Computed properties of Al8C3Si3 (Cm)

The starting structure is that of Al4C3 (R-3m), with half of the C replaced by Si in one ordered arrangement.

PBEsol: plane-wave DFT (VASP), gave the structure
MACE-MPA-0: machine-learned potential, relaxed for itself

Computing times, on virtual CPUs of a shared server
Method | k-points | One run
PBEsol (VASP) | 9×5×9 | 3.2 min on 6 CPUs
MACE-MPA-0 | n/a | under 1 s on 1 CPU
One run is the wall time to compute the 14-atom cell from scratch, at fixed geometry with those k-points, plus any analysis of its bands, orbitals and charges, which differs between methods.

The density of states is a broadened average over interpolated bands, and can be 20% or more from the value at the Fermi level itself. The formation energy's elemental references include diamond-cubic C.

Formation energy (eV/atom): PBEsol gives 0.111, MACE-MPA-0 gives 0.074
Volume per atom (Å³): PBEsol gives 14.86, MACE-MPA-0 gives 14.98
Bulk modulus (GPa): MACE-MPA-0 gives 101
Density of states within 0.4 eV of E_F (states/eV per atom): PBEsol gives 0.20

It has no band gap in PBEsol.

At 0 K, MACE-MPA-0 finds it unstable, with imaginary vibration in a supercell of 56 atoms (down to 50i cm⁻¹). In PBEsol it is unstable against its elements.

The crystal is monoclinic (Cm). Its primitive cell in extended XYZ format, in Å:
14
Lattice="0.6216 -3.4232 0 0.3217 0.0584 6.2412 -9.1148 -3.4232 0.0224" pbc="T T T"
C -2.727 -2.263 5.752
C -5.132 -4.468 0.608
C -2.762 -4.038 2.636
Al -3.226 -2.354 3.73
Al -4.723 -2.626 6.048
Al -8.327 -3.28 4.214
Al -0.818 -1.917 5.362
Al -2.87 -4.057 0.562
Al -4.811 -4.41 2.495
Al -6.626 -4.739 6.063
Al -0.83 -3.687 2.798
Si -5.951 -2.848 3.971
Si 0.581 -3.431 0.496
Si -8.508 -5.081 2.232